Relaxed structures: YScInN3

In YScInN3, one In atom in 9 was replaced by Ti or Sn. All runs used one cell of 54 atoms, in which the atoms and the lattice relaxed.

Ti substituting for In in YScInN3 (Imm2), 1 in 9, relaxed in r2SCAN:
{"group": "Imm2", "cell": {"a": 9.917, "b": 14.14, "c": 9.856}, "sites": [["In", "4c", 0.1676, 0.5, 0.499], ["In", "4d", 0, 0.3354, 0.001], ["In", "8e", 0.1668, 0.1672, 0.5023], ["N", "2b", 0, 0.5, 0.0068], ["N", "2b", 0, 0.5, 0.3213], ["N", "2b", 0, 0.5, 0.6631], ["N", "4c", 0.1541, 0, 0.1568], ["N", "4c", 0.1635, 0, 0.8262], ["N", "4c", 0.1683, 0, 0.5096], ["N", "4d", 0, 0.1523, 0.01], ["N", "4d", 0, 0.167, 0.3246], ["N", "4d", 0, 0.1671, 0.6639], ["N", "8e", 0.1657, 0.3321, 0.1623], ["N", "8e", 0.166, 0.3333, 0.8245], ["N", "8e", 0.1672, 0.3345, 0.5095], ["Sc", "2a", 0, 0, 0.6722], ["Sc", "4c", 0.1669, 0.5, 0.1649], ["Sc", "4d", 0, 0.333, 0.6665], ["Sc", "8e", 0.1649, 0.1659, 0.1656], ["Ti", "2a", 0, 0, 0.018], ["Y", "2a", 0, 0, 0.3416], ["Y", "4c", 0.1674, 0.5, 0.8333], ["Y", "4d", 0, 0.3334, 0.3345], ["Y", "8e", 0.1664, 0.1653, 0.8351]]}

Ti substituting for In in YScInN3 (Imm2), 1 in 9, relaxed in PBE:
{"group": "Imm2", "cell": {"a": 9.977, "b": 14.202, "c": 9.912}, "sites": [["In", "4c", 0.1675, 0.5, 0.4987], ["In", "4d", 0, 0.3353, 0.0012], ["In", "8e", 0.1669, 0.1673, 0.5027], ["N", "2b", 0, 0.5, 0.006], ["N", "2b", 0, 0.5, 0.3189], ["N", "2b", 0, 0.5, 0.6643], ["N", "4c", 0.1529, 0, 0.1575], ["N", "4c", 0.1646, 0, 0.8231], ["N", "4c", 0.1686, 0, 0.5089], ["N", "4d", 0, 0.1511, 0.0098], ["N", "4d", 0, 0.1671, 0.6654], ["N", "4d", 0, 0.1671, 0.3228], ["N", "8e", 0.1656, 0.3318, 0.1635], ["N", "8e", 0.1661, 0.3333, 0.8224], ["N", "8e", 0.1672, 0.3347, 0.5091], ["Sc", "2a", 0, 0, 0.6732], ["Sc", "4c", 0.167, 0.5, 0.1651], ["Sc", "4d", 0, 0.3329, 0.667], ["Sc", "8e", 0.1648, 0.1661, 0.1661], ["Ti", "2a", 0, 0, 0.0216], ["Y", "2a", 0, 0, 0.3429], ["Y", "4c", 0.1672, 0.5, 0.8335], ["Y", "4d", 0, 0.3334, 0.3349], ["Y", "8e", 0.1664, 0.165, 0.8355]]}

Ti substituting for In in YScInN3 (Imm2), 1 in 9, relaxed in r2SCAN+rVV10:
{"group": "Imm2", "cell": {"a": 9.895, "b": 14.105, "c": 9.83}, "sites": [["In", "4c", 0.1677, 0.5, 0.4991], ["In", "4d", 0, 0.3351, 0.0009], ["In", "8e", 0.1668, 0.1672, 0.5021], ["N", "2b", 0, 0.5, 0.0071], ["N", "2b", 0, 0.5, 0.3215], ["N", "2b", 0, 0.5, 0.6631], ["N", "4c", 0.1546, 0, 0.1566], ["N", "4c", 0.1627, 0, 0.8274], ["N", "4c", 0.1682, 0, 0.5098], ["N", "4d", 0, 0.1527, 0.0099], ["N", "4d", 0, 0.167, 0.3244], ["N", "4d", 0, 0.1671, 0.6639], ["N", "8e", 0.1657, 0.3322, 0.1624], ["N", "8e", 0.166, 0.3333, 0.8245], ["N", "8e", 0.1671, 0.3344, 0.5095], ["Sc", "2a", 0, 0, 0.6721], ["Sc", "4c", 0.1668, 0.5, 0.165], ["Sc", "4d", 0, 0.333, 0.6665], ["Sc", "8e", 0.165, 0.1658, 0.1655], ["Ti", "2a", 0, 0, 0.016], ["Y", "2a", 0, 0, 0.341], ["Y", "4c", 0.1674, 0.5, 0.8334], ["Y", "4d", 0, 0.3333, 0.3346], ["Y", "8e", 0.1665, 0.1654, 0.835]]}

Sn substituting for In in YScInN3 (Imm2), 1 in 9, relaxed in r2SCAN:
{"group": "Imm2", "cell": {"a": 9.942, "b": 14.181, "c": 9.88}, "sites": [["In", "4c", 0.1659, 0.5, 0.5018], ["In", "4d", 0, 0.3343, 0.0017], ["In", "8e", 0.1664, 0.1669, 0.5022], ["N", "2b", 0, 0.5, 0.0088], ["N", "2b", 0, 0.5, 0.3221], ["N", "2b", 0, 0.5, 0.6641], ["N", "4c", 0.1614, 0, 0.8285], ["N", "4c", 0.1624, 0, 0.1605], ["N", "4c", 0.1676, 0, 0.51], ["N", "4d", 0, 0.1612, 0.0091], ["N", "4d", 0, 0.1668, 0.3236], ["N", "4d", 0, 0.167, 0.6638], ["N", "8e", 0.1663, 0.333, 0.1634], ["N", "8e", 0.1664, 0.3334, 0.8241], ["N", "8e", 0.1669, 0.3338, 0.5094], ["Sc", "2a", 0, 0, 0.6657], ["Sc", "4c", 0.1655, 0.5, 0.165], ["Sc", "4d", 0, 0.3332, 0.6657], ["Sc", "8e", 0.1668, 0.1675, 0.1666], ["Sn", "2a", 0, 0, 0.0032], ["Y", "2a", 0, 0, 0.3376], ["Y", "4c", 0.167, 0.5, 0.8341], ["Y", "4d", 0, 0.3333, 0.3354], ["Y", "8e", 0.1669, 0.1671, 0.8344]]}

Sn substituting for In in YScInN3 (Imm2), 1 in 9, relaxed in PBE:
{"group": "Imm2", "cell": {"a": 10.009, "b": 14.246, "c": 9.939}, "sites": [["In", "4c", 0.166, 0.5, 0.5023], ["In", "4d", 0, 0.3341, 0.0023], ["In", "8e", 0.1664, 0.1668, 0.5026], ["N", "2b", 0, 0.5, 0.0085], ["N", "2b", 0, 0.5, 0.32], ["N", "2b", 0, 0.5, 0.6656], ["N", "4c", 0.1624, 0, 0.8247], ["N", "4c", 0.1628, 0, 0.1626], ["N", "4c", 0.1677, 0, 0.5094], ["N", "4d", 0, 0.1617, 0.0087], ["N", "4d", 0, 0.1669, 0.3214], ["N", "4d", 0, 0.1671, 0.6653], ["N", "8e", 0.1663, 0.3329, 0.165], ["N", "8e", 0.1665, 0.3334, 0.8216], ["N", "8e", 0.1669, 0.3338, 0.509], ["Sc", "2a", 0, 0, 0.6661], ["Sc", "4c", 0.1656, 0.5, 0.1656], ["Sc", "4d", 0, 0.3332, 0.6662], ["Sc", "8e", 0.1669, 0.1675, 0.1673], ["Sn", "2a", 0, 0, 0.0041], ["Y", "2a", 0, 0, 0.3378], ["Y", "4c", 0.1668, 0.5, 0.8346], ["Y", "4d", 0, 0.3334, 0.3356], ["Y", "8e", 0.1669, 0.167, 0.8346]]}

Sn substituting for In in YScInN3 (Imm2), 1 in 9, relaxed in r2SCAN+rVV10:
{"group": "Imm2", "cell": {"a": 9.919, "b": 14.144, "c": 9.857}, "sites": [["In", "4c", 0.1658, 0.5, 0.5017], ["In", "4d", 0, 0.3343, 0.0015], ["In", "8e", 0.1664, 0.1669, 0.502], ["N", "2b", 0, 0.5, 0.0089], ["N", "2b", 0, 0.5, 0.3224], ["N", "2b", 0, 0.5, 0.6641], ["N", "4c", 0.1613, 0, 0.8288], ["N", "4c", 0.1624, 0, 0.1603], ["N", "4c", 0.1675, 0, 0.5101], ["N", "4d", 0, 0.1612, 0.0092], ["N", "4d", 0, 0.1668, 0.3236], ["N", "4d", 0, 0.1669, 0.6638], ["N", "8e", 0.1662, 0.333, 0.1633], ["N", "8e", 0.1664, 0.3333, 0.8242], ["N", "8e", 0.1669, 0.3338, 0.5095], ["Sc", "2a", 0, 0, 0.6657], ["Sc", "4c", 0.1655, 0.5, 0.165], ["Sc", "4d", 0, 0.3332, 0.6657], ["Sc", "8e", 0.1668, 0.1675, 0.1666], ["Sn", "2a", 0, 0, 0.003], ["Y", "2a", 0, 0, 0.3375], ["Y", "4c", 0.167, 0.5, 0.8342], ["Y", "4d", 0, 0.3332, 0.3354], ["Y", "8e", 0.167, 0.1671, 0.8344]]}
